Relaxed structures: Tl

In pure Tl, a fraction x of the Tl atoms was replaced by Zn. Every composition used one cell of 4 atoms, and the atoms and the lattice relaxed.

Tl (Cmcm), relaxed in PBEsol (VASP):
{"group": "Cmcm", "cell": {"a": 3.472, "b": 6.007, "c": 5.487}, "sites": [["Tl", "4c", 0, 0.3334, 0.25]]}

Tl3Zn (Imm2), relaxed in PBEsol (VASP):
{"group": "Imm2", "cell": {"a": 3.468, "b": 9.427, "c": 6.335}, "sites": [["Tl", "2a", 0, 0, 0.7367], ["Tl", "4d", 0, 0.2014, 0.3293], ["Zn", "2b", 0, 0.5, 0.6047]]}

TlZn (Amm2), relaxed in PBEsol (VASP):
{"group": "Amm2", "cell": {"a": 4.28, "b": 3.341, "c": 6.3}, "sites": [["Tl", "2b", 0.5, 0, 0.6564], ["Zn", "2a", 0, 0, 0.3436]]}

Zn (Cmcm), relaxed in PBEsol (VASP):
{"group": "Cmcm", "cell": {"a": 2.589, "b": 4.512, "c": 4.889}, "sites": [["Zn", "4c", 0, 0.3334, 0.25]]}
